Relaxed structures: BaSr3Pt4Te4

A uniaxial stress strained BaSr3Pt4Te4 along [010]. Positive strain is tensile. Indices refer to the conventional cell of the ordered crystal (C2/m). On the hexagonal axes of the simpler crystal in which Sr and Ba aren't told apart, [010] is of the type <11-20>. The atoms and the rest of the lattice relaxed, so that the only stress is the imposed one.

BaSr3Pt4Te4 (C2/m), relaxed in r2SCAN+D3(BJ)-ATM:
{"group": "C2/m", "cell": {"a": 19.236, "b": 4.607, "c": 7.978, "beta": 114.48}, "sites": [["Ba", "2a", 0, 0, 0], ["Pt", "4i", 0.128, 0, 0.7936], ["Pt", "4i", 0.1292, 0.5, 0.2975], ["Sr", "2d", 0, 0.5, 0.5], ["Sr", "4i", 0.2498, 0.5, 0.7483], ["Te", "4i", 0.1265, 0, 0.4619], ["Te", "4i", 0.1289, 0.5, 0.9606]]}

BaSr3Pt4Te4 (C2/m), relaxed in HISS:
{"group": "C2/m", "cell": {"a": 19.336, "b": 4.597, "c": 7.961, "beta": 114.26}, "sites": [["Ba", "2a", 0, 0, 0], ["Pt", "4i", 0.1282, 0, 0.7937], ["Pt", "4i", 0.1292, 0.5, 0.2982], ["Sr", "2d", 0, 0.5, 0.5], ["Sr", "4i", 0.2498, 0.5, 0.7495], ["Te", "4i", 0.1258, 0, 0.4606], ["Te", "4i", 0.1281, 0.5, 0.9603]]}

BaSr3Pt4Te4 (C2/m), -1% uniaxial strain along [010], relaxed in r2SCAN:
{"group": "C2/m", "cell": {"a": 19.455, "b": 4.575, "c": 8.049, "beta": 114.42}, "sites": [["Ba", "2a", 0, 0, 0], ["Pt", "4i", 0.1275, 0, 0.4659], ["Pt", "4i", 0.1294, 0.5, 0.9655], ["Sr", "2d", 0, 0.5, 0.5], ["Sr", "4i", 0.2498, 0.5, 0.7512], ["Te", "4i", 0.1265, 0, 0.7924], ["Te", "4i", 0.1288, 0.5, 0.2983]]}

BaSr3Pt4Te4 (C2/m), -1% uniaxial strain along [010], relaxed in PBEsol:
{"group": "C2/m", "cell": {"a": 19.152, "b": 4.538, "c": 7.981, "beta": 114.59}, "sites": [["Ba", "2a", 0, 0, 0], ["Pt", "4i", 0.1276, 0, 0.4655], ["Pt", "4i", 0.1294, 0.5, 0.9654], ["Sr", "2d", 0, 0.5, 0.5], ["Sr", "4i", 0.2497, 0.5, 0.7509], ["Te", "4i", 0.1265, 0, 0.7926], ["Te", "4i", 0.1284, 0.5, 0.2976]]}

BaSr3Pt4Te4 (C2/m), -1% uniaxial strain along [010], relaxed in r2SCAN+D3(BJ)-ATM:
{"group": "C2/m", "cell": {"a": 19.283, "b": 4.561, "c": 8.026, "beta": 114.58}, "sites": [["Ba", "2a", 0, 0, 0], ["Pt", "4i", 0.1276, 0, 0.4659], ["Pt", "4i", 0.1294, 0.5, 0.9654], ["Sr", "2d", 0, 0.5, 0.5], ["Sr", "4i", 0.2498, 0.5, 0.7514], ["Te", "4i", 0.1264, 0, 0.7923], ["Te", "4i", 0.129, 0.5, 0.2984]]}

BaSr3Pt4Te4 (C2/m), -1% uniaxial strain along [010], relaxed in HSE06:
{"group": "C2/m", "cell": {"a": 19.412, "b": 4.56, "c": 8.028, "beta": 114.34}, "sites": [["Ba", "2a", 0, 0, 0], ["Pt", "4i", 0.1276, 0, 0.7874], ["Pt", "4i", 0.1298, 0.5, 0.2919], ["Sr", "2d", 0, 0.5, 0.5], ["Sr", "4i", 0.2497, 0.5, 0.7489], ["Te", "4i", 0.1256, 0, 0.4587], ["Te", "4i", 0.1286, 0.5, 0.959]]}

BaSr3Pt4Te4 (C2/m), -1% uniaxial strain along [010], relaxed in HISS:
{"group": "C2/m", "cell": {"a": 19.388, "b": 4.553, "c": 8.026, "beta": 114.44}, "sites": [["Ba", "2a", 0, 0, 0], ["Pt", "4i", 0.1275, 0, 0.7862], ["Pt", "4i", 0.1297, 0.5, 0.2908], ["Sr", "2d", 0, 0.5, 0.5], ["Sr", "4i", 0.2497, 0.5, 0.7491], ["Te", "4i", 0.1255, 0, 0.4587], ["Te", "4i", 0.1288, 0.5, 0.9594]]}

BaSr3Pt4Te4 (C2/m), -0.5% uniaxial strain along [010], relaxed in r2SCAN:
{"group": "C2/m", "cell": {"a": 19.434, "b": 4.598, "c": 8.025, "beta": 114.39}, "sites": [["Ba", "2d", 0, 0.5, 0.5], ["Pt", "4i", 0.1277, 0.5, 0.9641], ["Pt", "4i", 0.1292, 0, 0.4632], ["Sr", "2a", 0, 0, 0], ["Sr", "4i", 0.2498, 0, 0.2512], ["Te", "4i", 0.1265, 0.5, 0.2918], ["Te", "4i", 0.1288, 0, 0.7976]]}

BaSr3Pt4Te4 (C2/m), -0.5% uniaxial strain along [010], relaxed in PBEsol:
{"group": "C2/m", "cell": {"a": 19.132, "b": 4.561, "c": 7.957, "beta": 114.56}, "sites": [["Ba", "2d", 0, 0.5, 0.5], ["Pt", "4i", 0.1278, 0.5, 0.9638], ["Pt", "4i", 0.1292, 0, 0.4633], ["Sr", "2a", 0, 0, 0], ["Sr", "4i", 0.2498, 0, 0.2509], ["Te", "4i", 0.1265, 0.5, 0.292], ["Te", "4i", 0.1284, 0, 0.797]]}

BaSr3Pt4Te4 (C2/m), -0.5% uniaxial strain along [010], relaxed in r2SCAN+D3(BJ)-ATM:
{"group": "C2/m", "cell": {"a": 19.261, "b": 4.584, "c": 8.002, "beta": 114.55}, "sites": [["Ba", "2a", 0, 0, 0], ["Pt", "4i", 0.1278, 0, 0.7914], ["Pt", "4i", 0.1293, 0.5, 0.2954], ["Sr", "2d", 0, 0.5, 0.5], ["Sr", "4i", 0.2498, 0.5, 0.7482], ["Te", "4i", 0.1264, 0, 0.4612], ["Te", "4i", 0.1289, 0.5, 0.9601]]}

BaSr3Pt4Te4 (C2/m), -0.5% uniaxial strain along [010], relaxed in HSE06:
{"group": "C2/m", "cell": {"a": 19.4, "b": 4.583, "c": 7.996, "beta": 114.3}, "sites": [["Ba", "2a", 0, 0, 0], ["Pt", "4i", 0.1278, 0, 0.7913], ["Pt", "4i", 0.1295, 0.5, 0.2957], ["Sr", "2d", 0, 0.5, 0.5], ["Sr", "4i", 0.2498, 0.5, 0.7489], ["Te", "4i", 0.1261, 0, 0.46], ["Te", "4i", 0.1283, 0.5, 0.9594]]}

BaSr3Pt4Te4 (C2/m), -0.5% uniaxial strain along [010], relaxed in HISS:
{"group": "C2/m", "cell": {"a": 19.361, "b": 4.576, "c": 7.985, "beta": 114.32}, "sites": [["Ba", "2a", 0, 0, 0], ["Pt", "4i", 0.1279, 0, 0.7905], ["Pt", "4i", 0.1295, 0.5, 0.2952], ["Sr", "2d", 0, 0.5, 0.5], ["Sr", "4i", 0.2497, 0.5, 0.7492], ["Te", "4i", 0.1257, 0, 0.4596], ["Te", "4i", 0.1284, 0.5, 0.9597]]}

BaSr3Pt4Te4 (C2/m), +0.5% uniaxial strain along [010], relaxed in r2SCAN:
{"group": "C2/m", "cell": {"a": 19.388, "b": 4.644, "c": 7.974, "beta": 114.24}, "sites": [["Ba", "2a", 0, 0, 0], ["Pt", "4i", 0.128, 0, 0.796], ["Pt", "4i", 0.1289, 0.5, 0.2998], ["Sr", "2d", 0, 0.5, 0.5], ["Sr", "4i", 0.2499, 0.5, 0.7485], ["Te", "4i", 0.1266, 0, 0.4626], ["Te", "4i", 0.1287, 0.5, 0.961]]}

BaSr3Pt4Te4 (C2/m), +0.5% uniaxial strain along [010], relaxed in PBEsol:
{"group": "C2/m", "cell": {"a": 19.082, "b": 4.606, "c": 7.907, "beta": 114.44}, "sites": [["Ba", "2a", 0, 0, 0], ["Pt", "4i", 0.1281, 0, 0.7961], ["Pt", "4i", 0.129, 0.5, 0.2993], ["Sr", "2d", 0, 0.5, 0.5], ["Sr", "4i", 0.2498, 0.5, 0.7487], ["Te", "4i", 0.1266, 0, 0.4622], ["Te", "4i", 0.1284, 0.5, 0.9609]]}

BaSr3Pt4Te4 (C2/m), +0.5% uniaxial strain along [010], relaxed in r2SCAN+D3(BJ)-ATM:
{"group": "C2/m", "cell": {"a": 19.213, "b": 4.63, "c": 7.954, "beta": 114.41}, "sites": [["Ba", "2a", 0, 0, 0], ["Pt", "4i", 0.1281, 0, 0.7958], ["Pt", "4i", 0.129, 0.5, 0.2995], ["Sr", "2d", 0, 0.5, 0.5], ["Sr", "4i", 0.2499, 0.5, 0.7484], ["Te", "4i", 0.1266, 0, 0.4625], ["Te", "4i", 0.1288, 0.5, 0.9611]]}

BaSr3Pt4Te4 (C2/m), +0.5% uniaxial strain along [010], relaxed in HSE06:
{"group": "C2/m", "cell": {"a": 19.354, "b": 4.629, "c": 7.974, "beta": 114.33}, "sites": [["Ba", "2a", 0, 0, 0], ["Pt", "4i", 0.128, 0, 0.7944], ["Pt", "4i", 0.1292, 0.5, 0.2984], ["Sr", "2d", 0, 0.5, 0.5], ["Sr", "4i", 0.2498, 0.5, 0.749], ["Te", "4i", 0.1262, 0, 0.4616], ["Te", "4i", 0.1282, 0.5, 0.9607]]}

BaSr3Pt4Te4 (C2/m), +0.5% uniaxial strain along [010], relaxed in HISS:
{"group": "C2/m", "cell": {"a": 19.309, "b": 4.622, "c": 7.942, "beta": 114.2}, "sites": [["Ba", "2a", 0, 0, 0], ["Pt", "4i", 0.1283, 0, 0.7959], ["Pt", "4i", 0.1291, 0.5, 0.3002], ["Sr", "2d", 0, 0.5, 0.5], ["Sr", "4i", 0.2498, 0.5, 0.7494], ["Te", "4i", 0.1261, 0, 0.4616], ["Te", "4i", 0.1281, 0.5, 0.9609]]}

BaSr3Pt4Te4 (C2/m), +1% uniaxial strain along [010], relaxed in r2SCAN:
{"group": "C2/m", "cell": {"a": 19.366, "b": 4.668, "c": 7.953, "beta": 114.18}, "sites": [["Ba", "2a", 0, 0, 0], ["Pt", "4i", 0.1282, 0, 0.7981], ["Pt", "4i", 0.1288, 0.5, 0.3018], ["Sr", "2d", 0, 0.5, 0.5], ["Sr", "4i", 0.2499, 0.5, 0.7486], ["Te", "4i", 0.1267, 0, 0.4632], ["Te", "4i", 0.1286, 0.5, 0.9616]]}

BaSr3Pt4Te4 (C2/m), +1% uniaxial strain along [010], relaxed in PBEsol:
{"group": "C2/m", "cell": {"a": 19.058, "b": 4.629, "c": 7.886, "beta": 114.37}, "sites": [["Ba", "2a", 0, 0, 0], ["Pt", "4i", 0.1282, 0, 0.7981], ["Pt", "4i", 0.1288, 0.5, 0.3011], ["Sr", "2d", 0, 0.5, 0.5], ["Sr", "4i", 0.2498, 0.5, 0.7488], ["Te", "4i", 0.1266, 0, 0.4628], ["Te", "4i", 0.1283, 0.5, 0.9614]]}

BaSr3Pt4Te4 (C2/m), +1% uniaxial strain along [010], relaxed in r2SCAN+D3(BJ)-ATM:
{"group": "C2/m", "cell": {"a": 19.191, "b": 4.653, "c": 7.933, "beta": 114.35}, "sites": [["Ba", "2a", 0, 0, 0], ["Pt", "4i", 0.1283, 0, 0.7979], ["Pt", "4i", 0.1289, 0.5, 0.3015], ["Sr", "2d", 0, 0.5, 0.5], ["Sr", "4i", 0.2499, 0.5, 0.7484], ["Te", "4i", 0.1266, 0, 0.4631], ["Te", "4i", 0.1287, 0.5, 0.9615]]}

BaSr3Pt4Te4 (C2/m), +1% uniaxial strain along [010], relaxed in HSE06:
{"group": "C2/m", "cell": {"a": 19.329, "b": 4.652, "c": 7.957, "beta": 114.28}, "sites": [["Ba", "2a", 0, 0, 0], ["Pt", "4i", 0.1282, 0, 0.4598], ["Pt", "4i", 0.1291, 0.5, 0.9578], ["Sr", "2d", 0, 0.5, 0.5], ["Sr", "4i", 0.2498, 0.5, 0.7505], ["Te", "4i", 0.1263, 0, 0.7902], ["Te", "4i", 0.1281, 0.5, 0.2949]]}

BaSr3Pt4Te4 (C2/m), +1% uniaxial strain along [010], relaxed in HISS:
{"group": "C2/m", "cell": {"a": 19.317, "b": 4.645, "c": 7.879, "beta": 113.93}, "sites": [["Ba", "2a", 0, 0, 0], ["Pt", "4i", 0.1285, 0.5, 0.3105], ["Pt", "4i", 0.1287, 0, 0.8051], ["Sr", "2d", 0, 0.5, 0.5], ["Sr", "4i", 0.2499, 0.5, 0.7498], ["Te", "4i", 0.1267, 0, 0.4637], ["Te", "4i", 0.1277, 0.5, 0.9616]]}

BaSr3Pt4Te4 (C2/m), +1% uniaxial strain along [010], other dimensions held, relaxed in r2SCAN:
{"group": "C2/m", "cell": {"a": 19.409, "b": 4.668, "c": 7.999, "beta": 114.31}, "sites": [["Ba", "2a", 0, 0, 0], ["Pt", "4i", 0.1281, 0, 0.7966], ["Pt", "4i", 0.1288, 0.5, 0.3005], ["Sr", "2d", 0, 0.5, 0.5], ["Sr", "4i", 0.2499, 0.5, 0.7485], ["Te", "4i", 0.1267, 0, 0.4628], ["Te", "4i", 0.1286, 0.5, 0.9611]]}

BaSr3Pt4Te4 (C2/m), +1% uniaxial strain along [010], other dimensions held, relaxed in PBEsol:
{"group": "C2/m", "cell": {"a": 19.106, "b": 4.629, "c": 7.932, "beta": 114.51}, "sites": [["Ba", "2a", 0, 0, 0], ["Pt", "4i", 0.1281, 0, 0.7966], ["Pt", "4i", 0.1289, 0.5, 0.2998], ["Sr", "2d", 0, 0.5, 0.5], ["Sr", "4i", 0.2498, 0.5, 0.7488], ["Te", "4i", 0.1266, 0, 0.4624], ["Te", "4i", 0.1283, 0.5, 0.961]]}

BaSr3Pt4Te4 (C2/m), +1% uniaxial strain along [010], other dimensions held, relaxed in r2SCAN+D3(BJ)-ATM:
{"group": "C2/m", "cell": {"a": 19.237, "b": 4.653, "c": 7.978, "beta": 114.48}, "sites": [["Ba", "2a", 0, 0, 0], ["Pt", "4i", 0.1282, 0, 0.7964], ["Pt", "4i", 0.1289, 0.5, 0.3002], ["Sr", "2d", 0, 0.5, 0.5], ["Sr", "4i", 0.2499, 0.5, 0.7484], ["Te", "4i", 0.1267, 0, 0.4628], ["Te", "4i", 0.1287, 0.5, 0.9611]]}

BaSr3Pt4Te4 (C2/m), +1% uniaxial strain along [010], other dimensions held, relaxed in HSE06:
{"group": "C2/m", "cell": {"a": 19.377, "b": 4.652, "c": 7.984, "beta": 114.31}, "sites": [["Ba", "2a", 0, 0, 0], ["Pt", "4i", 0.1281, 0, 0.7953], ["Pt", "4i", 0.1291, 0.5, 0.2993], ["Sr", "2d", 0, 0.5, 0.5], ["Sr", "4i", 0.2498, 0.5, 0.7491], ["Te", "4i", 0.1263, 0, 0.4622], ["Te", "4i", 0.1281, 0.5, 0.9611]]}

BaSr3Pt4Te4 (C2/m), +1% uniaxial strain along [010], other dimensions held, relaxed in HISS:
{"group": "C2/m", "cell": {"a": 19.338, "b": 4.645, "c": 7.957, "beta": 114.25}, "sites": [["Ba", "2a", 0, 0, 0], ["Pt", "4i", 0.1285, 0, 0.798], ["Pt", "4i", 0.1289, 0.5, 0.303], ["Sr", "2d", 0, 0.5, 0.5], ["Sr", "4i", 0.2498, 0.5, 0.7498], ["Te", "4i", 0.1262, 0, 0.4617], ["Te", "4i", 0.1279, 0.5, 0.9606]]}
